Relaxed structures: NiAg8In5

In NiAg8In5, every Ag atom was replaced by Cu, Pd or Au. Each began in the structure of NiAg8In5, and the atoms and the lattice relaxed within its symmetry.

NiAg8In5 (Amm2), relaxed in PBEsol (our DFT code):
{"group": "Amm2", "cell": {"a": 4.567, "b": 3.082, "c": 35.819}, "sites": [["Ag", "2a", 0, 0, 0.2431], ["Ag", "2a", 0, 0, 0.6716], ["Ag", "2a", 0, 0, 0.8138], ["Ag", "2a", 0, 0, 0.9459], ["Ag", "2b", 0.5, 0, 0.0471], ["Ag", "2b", 0.5, 0, 0.4736], ["Ag", "2b", 0.5, 0, 0.6196], ["Ag", "2b", 0.5, 0, 0.7626], ["In", "2a", 0, 0, 0.0989], ["In", "2a", 0, 0, 0.5179], ["In", "2b", 0.5, 0, 0.1928], ["In", "2b", 0.5, 0, 0.3309], ["In", "2b", 0.5, 0, 0.9024], ["Ni", "2a", 0, 0, 0.3799]]}

NiAg8In5 (Amm2), relaxed in SOGGA (VASP):
{"group": "Amm2", "cell": {"a": 4.559, "b": 3.061, "c": 35.558}, "sites": [["Ag", "2a", 0, 0, 0.243], ["Ag", "2a", 0, 0, 0.6715], ["Ag", "2a", 0, 0, 0.8136], ["Ag", "2a", 0, 0, 0.9462], ["Ag", "2b", 0.5, 0, 0.047], ["Ag", "2b", 0.5, 0, 0.4737], ["Ag", "2b", 0.5, 0, 0.6195], ["Ag", "2b", 0.5, 0, 0.7625], ["In", "2a", 0, 0, 0.0989], ["In", "2a", 0, 0, 0.5181], ["In", "2b", 0.5, 0, 0.1927], ["In", "2b", 0.5, 0, 0.3309], ["In", "2b", 0.5, 0, 0.9026], ["Ni", "2a", 0, 0, 0.38]]}

NiCu8In5 (Amm2), relaxed in PBEsol (our DFT code):
{"group": "Amm2", "cell": {"a": 3.665, "b": 3.968, "c": 28.281}, "sites": [["Cu", "2a", 0, 0, 0.0365], ["Cu", "2a", 0, 0, 0.1824], ["Cu", "2a", 0, 0, 0.3163], ["Cu", "2a", 0, 0, 0.7466], ["Cu", "2b", 0.5, 0, 0.2483], ["Cu", "2b", 0.5, 0, 0.3872], ["Cu", "2b", 0.5, 0, 0.54], ["Cu", "2b", 0.5, 0, 0.9708], ["In", "2a", 0, 0, 0.4726], ["In", "2a", 0, 0, 0.895], ["In", "2b", 0.5, 0, 0.1029], ["In", "2b", 0.5, 0, 0.6798], ["In", "2b", 0.5, 0, 0.8131], ["Ni", "2a", 0, 0, 0.6083]]}

NiCu8In5 (Amm2), relaxed in SOGGA (VASP):
{"group": "Amm2", "cell": {"a": 3.657, "b": 3.952, "c": 28.156}, "sites": [["Cu", "2a", 0, 0, 0.0365], ["Cu", "2a", 0, 0, 0.1818], ["Cu", "2a", 0, 0, 0.3168], ["Cu", "2a", 0, 0, 0.7466], ["Cu", "2b", 0.5, 0, 0.2484], ["Cu", "2b", 0.5, 0, 0.3885], ["Cu", "2b", 0.5, 0, 0.5398], ["Cu", "2b", 0.5, 0, 0.9703], ["In", "2a", 0, 0, 0.4725], ["In", "2a", 0, 0, 0.8947], ["In", "2b", 0.5, 0, 0.103], ["In", "2b", 0.5, 0, 0.6798], ["In", "2b", 0.5, 0, 0.8133], ["Ni", "2a", 0, 0, 0.6081]]}

NiPd8In5 (Amm2), relaxed in PBEsol (our DFT code):
{"group": "Amm2", "cell": {"a": 3.879, "b": 4.0, "c": 28.997}, "sites": [["In", "2a", 0, 0, 0.473], ["In", "2a", 0, 0, 0.8936], ["In", "2b", 0.5, 0, 0.1038], ["In", "2b", 0.5, 0, 0.6809], ["In", "2b", 0.5, 0, 0.8133], ["Ni", "2a", 0, 0, 0.6055], ["Pd", "2a", 0, 0, 0.0408], ["Pd", "2a", 0, 0, 0.1731], ["Pd", "2a", 0, 0, 0.3198], ["Pd", "2a", 0, 0, 0.7463], ["Pd", "2b", 0.5, 0, 0.2473], ["Pd", "2b", 0.5, 0, 0.3949], ["Pd", "2b", 0.5, 0, 0.5394], ["Pd", "2b", 0.5, 0, 0.9682]]}

NiPd8In5 (Amm2), relaxed in SOGGA (VASP):
{"group": "Amm2", "cell": {"a": 3.87, "b": 3.985, "c": 28.828}, "sites": [["In", "2a", 0, 0, 0.4726], ["In", "2a", 0, 0, 0.8936], ["In", "2b", 0.5, 0, 0.104], ["In", "2b", 0.5, 0, 0.6808], ["In", "2b", 0.5, 0, 0.8137], ["Ni", "2a", 0, 0, 0.6054], ["Pd", "2a", 0, 0, 0.0407], ["Pd", "2a", 0, 0, 0.1734], ["Pd", "2a", 0, 0, 0.3197], ["Pd", "2a", 0, 0, 0.7464], ["Pd", "2b", 0.5, 0, 0.2474], ["Pd", "2b", 0.5, 0, 0.3947], ["Pd", "2b", 0.5, 0, 0.5393], ["Pd", "2b", 0.5, 0, 0.9683]]}

NiAu8In5 (Amm2), unstable to distortion according to a learned potential, relaxed in PBEsol (our DFT code):
{"group": "Amm2", "cell": {"a": 4.476, "b": 3.235, "c": 35.26}, "sites": [["Au", "2a", 0, 0, 0.055], ["Au", "2a", 0, 0, 0.1834], ["Au", "2a", 0, 0, 0.3281], ["Au", "2a", 0, 0, 0.7562], ["Au", "2b", 0.5, 0, 0.2378], ["Au", "2b", 0.5, 0, 0.3808], ["Au", "2b", 0.5, 0, 0.5271], ["Au", "2b", 0.5, 0, 0.9531], ["In", "2a", 0, 0, 0.4815], ["In", "2a", 0, 0, 0.8994], ["In", "2b", 0.5, 0, 0.0986], ["In", "2b", 0.5, 0, 0.6705], ["In", "2b", 0.5, 0, 0.808], ["Ni", "2a", 0, 0, 0.6202]]}

NiAu8In5 (Amm2), unstable to distortion according to a learned potential, relaxed in SOGGA (VASP):
{"group": "Amm2", "cell": {"a": 4.489, "b": 3.19, "c": 35.006}, "sites": [["Au", "2a", 0, 0, 0.0547], ["Au", "2a", 0, 0, 0.1841], ["Au", "2a", 0, 0, 0.328], ["Au", "2a", 0, 0, 0.7563], ["Au", "2b", 0.5, 0, 0.2381], ["Au", "2b", 0.5, 0, 0.381], ["Au", "2b", 0.5, 0, 0.5268], ["Au", "2b", 0.5, 0, 0.9532], ["In", "2a", 0, 0, 0.4814], ["In", "2a", 0, 0, 0.8994], ["In", "2b", 0.5, 0, 0.0982], ["In", "2b", 0.5, 0, 0.6703], ["In", "2b", 0.5, 0, 0.8083], ["Ni", "2a", 0, 0, 0.6202]]}

NiPd8In5 (Amm2), held on the lattice of NiAg8In5, relaxed in r2SCAN (our DFT code):
{"group": "Amm2", "cell": {"a": 4.602, "b": 3.111, "c": 36.338}, "sites": [["In", "2a", 0, 0, 0.1036], ["In", "2a", 0, 0, 0.5157], ["In", "2b", 0.5, 0, 0.1934], ["In", "2b", 0.5, 0, 0.3238], ["In", "2b", 0.5, 0, 0.9059], ["Ni", "2a", 0, 0, 0.3792], ["Pd", "2a", 0, 0, 0.2443], ["Pd", "2a", 0, 0, 0.6732], ["Pd", "2a", 0, 0, 0.813], ["Pd", "2a", 0, 0, 0.9464], ["Pd", "2b", 0.5, 0, 0.0475], ["Pd", "2b", 0.5, 0, 0.4739], ["Pd", "2b", 0.5, 0, 0.6215], ["Pd", "2b", 0.5, 0, 0.7586]]}

NiPd8In5 (Amm2), held on the lattice of NiAg8In5, relaxed in PBEsol (our DFT code):
{"group": "Amm2", "cell": {"a": 4.567, "b": 3.083, "c": 35.817}, "sites": [["In", "2a", 0, 0, 0.4836], ["In", "2a", 0, 0, 0.8967], ["In", "2b", 0.5, 0, 0.094], ["In", "2b", 0.5, 0, 0.6757], ["In", "2b", 0.5, 0, 0.8074], ["Ni", "2a", 0, 0, 0.621], ["Pd", "2a", 0, 0, 0.053], ["Pd", "2a", 0, 0, 0.1877], ["Pd", "2a", 0, 0, 0.3266], ["Pd", "2a", 0, 0, 0.7556], ["Pd", "2b", 0.5, 0, 0.2417], ["Pd", "2b", 0.5, 0, 0.3788], ["Pd", "2b", 0.5, 0, 0.5258], ["Pd", "2b", 0.5, 0, 0.9523]]}

NiPd8In5 (Amm2), held on the lattice of NiAg8In5, relaxed in SOGGA (VASP):
{"group": "Amm2", "cell": {"a": 4.558, "b": 3.061, "c": 35.558}, "sites": [["In", "2a", 0, 0, 0.103], ["In", "2a", 0, 0, 0.5168], ["In", "2b", 0.5, 0, 0.1923], ["In", "2b", 0.5, 0, 0.3248], ["In", "2b", 0.5, 0, 0.906], ["Ni", "2a", 0, 0, 0.379], ["Pd", "2a", 0, 0, 0.2441], ["Pd", "2a", 0, 0, 0.6731], ["Pd", "2a", 0, 0, 0.8119], ["Pd", "2a", 0, 0, 0.9473], ["Pd", "2b", 0.5, 0, 0.0479], ["Pd", "2b", 0.5, 0, 0.4743], ["Pd", "2b", 0.5, 0, 0.6212], ["Pd", "2b", 0.5, 0, 0.7583]]}
